Relaxed structures from a DFT study of Nb on C's site in C (Fd-3m)

They can include metastable forms, forms that only their symmetry keeps from distorting, and reference structures, such as a clean host or a free molecule. Many lattices were held, and may come from another functional.

A supercell with the defect (63 C and 1 Nb atoms, charge -1, net moment 2 μB), relaxed in r2SCAN:
64
Lattice="0 0 7.1222 0 -7.1222 0 7.1222 0 0" pbc="T T T"
Nb 0.445 -6.677 0.445
C 4.006 -6.677 0.445
C 2.267 -4.855 0.417
C 0.445 -3.116 0.445
C 4.006 -3.116 0.445
C 5.745 -1.377 0.417
C 5.745 -4.855 0.474
C 2.267 -1.377 0.474
C 3.118 -5.791 1.331
C 1.331 -4.004 1.331
C 4.868 -3.977 1.329
C 3.145 -2.255 1.329
C 6.681 -2.228 1.331
C 4.894 -0.441 1.331
C 6.479 -5.589 1.533
C 1.534 -0.643 1.534
C 3.997 -4.895 2.228
C 2.228 -3.125 2.228
C 5.785 -3.107 2.228
C 4.016 -1.337 2.228
C 2.267 -6.706 2.267
C 5.745 -6.649 2.267
C 0.417 -4.855 2.267
C 0.474 -1.377 2.267
C 1.331 -5.791 3.118
C 4.868 -5.793 3.145
C 3.112 -4.01 3.112
C 6.684 -3.977 3.145
C 1.329 -2.255 3.145
C 4.9 -2.222 3.112
C 3.145 -0.439 3.145
C 6.681 -0.441 3.118
C 0.445 -6.677 4.006
C 4.006 -6.677 4.006
C 2.228 -4.895 3.997
C 5.785 -4.895 4.016
C 0.445 -3.116 4.006
C 4.006 -3.116 4.006
C 2.228 -1.337 4.016
C 5.785 -1.337 3.997
C 3.145 -5.793 4.868
C 6.681 -5.791 4.894
C 1.329 -3.977 4.868
C 4.9 -4.01 4.9
C 6.684 -2.255 4.868
C 3.112 -2.222 4.9
C 1.331 -0.441 4.894
C 4.868 -0.439 4.868
C 5.745 -6.706 5.745
C 2.267 -6.649 5.745
C 0.474 -4.855 5.745
C 0.417 -1.377 5.745
C 4.016 -4.895 5.785
C 2.228 -3.107 5.785
C 5.785 -3.125 5.785
C 3.997 -1.337 5.785
C 1.534 -5.589 6.479
C 6.479 -0.643 6.479
C 4.894 -5.791 6.681
C 3.145 -3.977 6.684
C 6.681 -4.004 6.681
C 4.868 -2.255 6.684
C 1.331 -2.228 6.681
C 3.118 -0.441 6.681

A supercell with the defect (215 C and 1 Nb atoms, charge -1, net moment 2 μB), relaxed in r2SCAN:
216
Lattice="0 0 10.6834 0 -10.6834 0 10.6834 0 0" pbc="T T T"
Nb 0.443 -10.236 0.447
C 4.012 -10.238 0.445
C 7.562 -10.238 0.445
C 5.787 -8.455 0.445
C 2.275 -8.409 0.416
C 0.445 -6.672 0.445
C 4.028 -6.655 0.441
C 7.545 -6.655 0.449
C 2.228 -4.897 0.445
C 5.787 -4.897 0.445
C 9.345 -4.897 0.445
C 0.445 -3.121 0.445
C 4.029 -3.138 0.449
C 7.546 -3.138 0.441
C 9.299 -1.385 0.416
C 5.787 -1.338 0.445
C 9.297 -8.407 0.476
C 2.276 -1.386 0.475
C 3.125 -9.352 1.332
C 6.672 -9.345 1.338
C 1.331 -7.559 1.332
C 4.9 -7.562 1.336
C 8.414 -7.524 1.335
C 3.121 -5.783 1.336
C 6.667 -5.777 1.335
C 10.235 -5.782 1.338
C 1.338 -4.011 1.338
C 4.906 -4.016 1.335
C 8.453 -4.01 1.336
C 3.159 -2.269 1.335
C 6.674 -2.231 1.336
C 10.242 -2.234 1.332
C 4.901 -0.448 1.338
C 8.449 -0.441 1.332
C 10.033 -9.142 1.541
C 1.539 -0.649 1.538
C 5.787 -10.238 2.228
C 4.008 -8.458 2.225
C 7.548 -8.448 2.235
C 2.225 -6.675 2.225
C 5.784 -6.673 2.228
C 9.338 -6.658 2.235
C 0.445 -4.897 2.228
C 4.01 -4.899 2.228
C 7.564 -4.894 2.228
C 2.235 -3.135 2.235
C 5.79 -3.12 2.228
C 9.349 -3.118 2.225
C 4.025 -1.345 2.235
C 7.566 -1.335 2.225
C 2.275 -10.268 2.275
C 9.297 -10.207 2.277
C 0.414 -8.407 2.277
C 0.475 -1.385 2.275
C 1.331 -9.351 3.125
C 4.9 -9.347 3.121
C 3.114 -7.569 3.114
C 6.669 -7.562 3.121
C 1.336 -5.783 3.121
C 4.896 -5.788 3.117
C 8.452 -5.779 3.121
C 3.121 -4.014 3.121
C 6.678 -4.005 3.117
C 10.238 -4.01 3.121
C 4.904 -2.231 3.121
C 8.459 -2.224 3.114
C 6.673 -0.445 3.121
C 10.242 -0.441 3.125
C 8.414 -9.348 3.159
C 10.238 -7.524 3.159
C 1.335 -2.268 3.159
C 3.158 -0.445 3.159
C 0.445 -10.238 4.011
C 4.028 -10.242 4.028
C 7.545 -10.234 4.029
C 2.225 -8.458 4.008
C 5.784 -8.455 4.01
C 9.338 -8.448 4.025
C 0.441 -6.655 4.029
C 4.006 -6.678 4.005
C 7.564 -6.674 4.009
C 2.229 -4.899 4.01
C 5.787 -4.897 4.007
C 9.345 -4.894 4.01
C 0.449 -3.138 4.028
C 4.009 -3.119 4.009
C 7.568 -3.115 4.005
C 2.235 -1.345 4.025
C 5.79 -1.338 4.01
C 9.349 -1.335 4.008
C 3.121 -9.347 4.9
C 6.667 -9.348 4.907
C 10.235 -9.345 4.901
C 1.336 -7.562 4.9
C 4.896 -7.566 4.896
C 8.452 -7.562 4.905
C 3.117 -5.788 4.896
C 6.676 -5.786 4.898
C 10.238 -5.777 4.907
C 1.335 -4.016 4.907
C 4.898 -4.007 4.898
C 8.456 -4.005 4.896
C 3.121 -2.231 4.904
C 6.678 -2.227 4.896
C 10.238 -2.231 4.9
C 1.338 -0.448 4.901
C 4.906 -0.445 4.907
C 8.452 -0.445 4.9
C 2.228 -10.238 5.787
C 5.787 -10.238 5.787
C 9.345 -10.238 5.787
C 0.445 -8.455 5.787
C 4.01 -8.455 5.784
C 7.564 -8.455 5.79
C 2.229 -6.674 5.784
C 5.787 -6.676 5.787
C 9.345 -6.673 5.79
C 0.445 -4.897 5.787
C 4.008 -4.897 5.787
C 7.566 -4.897 5.787
C 2.229 -3.12 5.789
C 5.787 -3.117 5.787
C 9.345 -3.12 5.784
C 0.445 -1.338 5.787
C 4.01 -1.338 5.789
C 7.564 -1.338 5.784
C 1.338 -9.345 6.673
C 4.906 -9.348 6.667
C 8.453 -9.347 6.674
C 3.121 -7.562 6.669
C 6.678 -7.566 6.678
C 10.238 -7.562 6.674
C 1.335 -5.777 6.667
C 4.898 -5.786 6.676
C 8.456 -5.788 6.678
C 3.117 -4.005 6.678
C 6.676 -4.007 6.676
C 10.238 -4.016 6.667
C 1.336 -2.231 6.673
C 4.896 -2.227 6.678
C 8.453 -2.231 6.669
C 3.121 -0.446 6.673
C 6.667 -0.445 6.667
C 10.235 -0.448 6.673
C 4.029 -10.235 7.545
C 7.546 -10.242 7.545
C 2.235 -8.448 7.549
C 0.449 -6.655 7.545
C 0.442 -3.138 7.545
C 9.339 -1.345 7.549
C 0.445 -10.238 7.562
C 5.79 -8.455 7.564
C 9.349 -8.458 7.565
C 4.009 -6.674 7.564
C 7.568 -6.678 7.568
C 2.229 -4.894 7.563
C 5.787 -4.897 7.566
C 9.345 -4.899 7.564
C 4.006 -3.116 7.568
C 7.565 -3.119 7.564
C 2.225 -1.335 7.565
C 5.784 -1.338 7.563
C 10.242 -9.352 8.449
C 3.159 -9.349 8.415
C 1.335 -7.525 8.415
C 10.239 -2.269 8.415
C 1.332 -0.442 8.449
C 8.415 -0.445 8.415
C 6.674 -9.347 8.453
C 4.904 -7.562 8.453
C 8.459 -7.569 8.459
C 3.121 -5.779 8.453
C 6.678 -5.788 8.456
C 10.238 -5.783 8.453
C 1.336 -4.01 8.452
C 4.896 -4.005 8.456
C 8.453 -4.014 8.453
C 3.114 -2.224 8.459
C 6.669 -2.231 8.453
C 4.9 -0.446 8.452
C 9.299 -10.268 9.298
C 2.276 -10.209 9.297
C 5.787 -10.238 9.345
C 7.566 -8.458 9.348
C 0.475 -8.409 9.298
C 4.025 -8.448 9.338
C 2.235 -6.659 9.338
C 5.79 -6.674 9.345
C 9.349 -6.675 9.348
C 0.445 -4.897 9.345
C 4.01 -4.894 9.345
C 7.564 -4.899 9.345
C 2.225 -3.118 9.348
C 5.784 -3.12 9.345
C 9.339 -3.135 9.338
C 0.416 -1.386 9.297
C 4.009 -1.335 9.348
C 7.549 -1.345 9.338
C 1.539 -9.145 10.034
C 10.035 -0.649 10.034
C 8.449 -9.351 10.243
C 4.901 -9.345 10.235
C 6.673 -7.562 10.238
C 10.242 -7.559 10.243
C 3.158 -7.525 10.239
C 1.338 -5.782 10.236
C 4.906 -5.777 10.238
C 8.452 -5.783 10.238
C 3.121 -4.01 10.238
C 6.667 -4.016 10.238
C 10.235 -4.011 10.235
C 8.415 -2.268 10.239
C 1.332 -2.235 10.242
C 4.9 -2.231 10.238
C 3.125 -0.442 10.242
C 6.673 -0.448 10.236

A supercell with the defect (63 C and 1 Nb atoms, charge -1, net moment 2 μB), relaxed in HSE06 with r2SCAN's correction to the forces for the k-mesh:
64
Lattice="0 0 7.0868 0 -7.0868 0 7.0868 0 0" pbc="T T T"
Nb 0.446 -6.647 0.44
C 3.987 -6.645 0.442
C 2.258 -4.83 0.416
C 0.444 -3.101 0.442
C 3.987 -3.101 0.443
C 5.716 -1.372 0.416
C 5.717 -4.831 0.468
C 2.258 -1.372 0.469
C 3.101 -5.761 1.326
C 1.324 -3.984 1.326
C 4.843 -3.957 1.323
C 3.128 -2.243 1.323
C 6.647 -2.216 1.326
C 4.869 -0.438 1.326
C 6.446 -5.56 1.527
C 1.527 -0.641 1.529
C 3.979 -4.871 2.216
C 2.217 -3.11 2.216
C 5.757 -3.093 2.216
C 3.995 -1.331 2.216
C 2.258 -6.67 2.257
C 5.717 -6.619 2.256
C 0.418 -4.831 2.256
C 0.469 -1.372 2.257
C 1.324 -5.761 3.103
C 4.843 -5.763 3.13
C 3.097 -3.989 3.098
C 6.649 -3.957 3.13
C 1.322 -2.243 3.13
C 4.874 -2.211 3.098
C 3.128 -0.436 3.13
C 6.647 -0.438 3.103
C 0.444 -6.645 3.986
C 3.987 -6.644 3.985
C 2.217 -4.871 3.977
C 5.757 -4.871 3.994
C 0.443 -3.101 3.985
C 3.987 -3.101 3.986
C 2.217 -1.331 3.994
C 5.757 -1.331 3.977
C 3.128 -5.763 4.844
C 1.322 -3.957 4.844
C 6.649 -2.243 4.844
C 4.843 -0.436 4.844
C 6.647 -5.761 4.871
C 4.874 -3.989 4.876
C 3.096 -2.211 4.876
C 1.324 -0.438 4.871
C 5.716 -6.67 5.715
C 2.258 -6.618 5.715
C 0.469 -4.83 5.715
C 0.417 -1.372 5.715
C 3.995 -4.871 5.755
C 2.217 -3.093 5.755
C 5.757 -3.11 5.755
C 3.979 -1.331 5.755
C 1.527 -5.557 6.445
C 6.443 -0.641 6.445
C 4.869 -5.761 6.648
C 6.647 -3.984 6.648
C 1.324 -2.215 6.649
C 3.101 -0.438 6.649
C 3.128 -3.957 6.65
C 4.843 -2.243 6.65

A supercell with the defect (63 C and 1 Nb atoms, charge -1, net moment 2 μB), relaxed in PBEsol with r2SCAN's correction to the forces for the k-mesh:
64
Lattice="0 0 7.1099 0 -7.1099 0 7.1099 0 0" pbc="T T T"
Nb 0.444 -6.665 0.445
C 4 -6.666 0.443
C 2.265 -4.848 0.419
C 0.445 -3.112 0.443
C 4 -3.111 0.444
C 5.736 -1.376 0.419
C 5.736 -4.847 0.468
C 2.264 -1.376 0.469
C 3.112 -5.78 1.33
C 1.329 -3.997 1.33
C 4.859 -3.97 1.328
C 3.138 -2.25 1.328
C 6.668 -2.223 1.33
C 4.886 -0.44 1.33
C 6.465 -5.576 1.534
C 1.532 -0.643 1.533
C 3.992 -4.887 2.223
C 2.225 -3.12 2.223
C 5.776 -3.103 2.223
C 4.009 -1.336 2.223
C 2.265 -6.691 2.262
C 5.736 -6.642 2.263
C 0.421 -4.847 2.263
C 0.47 -1.376 2.262
C 1.329 -5.78 3.113
C 4.859 -5.782 3.14
C 3.107 -4.001 3.109
C 6.67 -3.97 3.14
C 1.327 -2.25 3.14
C 4.89 -2.218 3.109
C 3.138 -0.438 3.14
C 6.669 -0.44 3.113
C 0.445 -6.667 3.998
C 4 -6.666 3.999
C 2.225 -4.887 3.99
C 5.776 -4.887 4.007
C 0.445 -3.111 3.999
C 4 -3.111 3.998
C 2.225 -1.336 4.007
C 5.776 -1.336 3.99
C 3.138 -5.782 4.86
C 6.668 -5.78 4.887
C 1.327 -3.97 4.86
C 4.89 -4.001 4.892
C 3.107 -2.218 4.892
C 6.67 -2.25 4.86
C 1.328 -0.44 4.887
C 4.859 -0.438 4.86
C 5.736 -6.691 5.734
C 2.264 -6.641 5.734
C 0.47 -4.848 5.734
C 0.42 -1.376 5.734
C 4.009 -4.887 5.774
C 2.225 -3.103 5.774
C 5.776 -3.12 5.774
C 3.992 -1.336 5.774
C 1.532 -5.576 6.467
C 6.465 -0.643 6.467
C 4.886 -5.78 6.67
C 3.138 -3.97 6.672
C 6.669 -3.997 6.67
C 1.328 -2.222 6.67
C 4.859 -2.25 6.672
C 3.111 -0.44 6.67
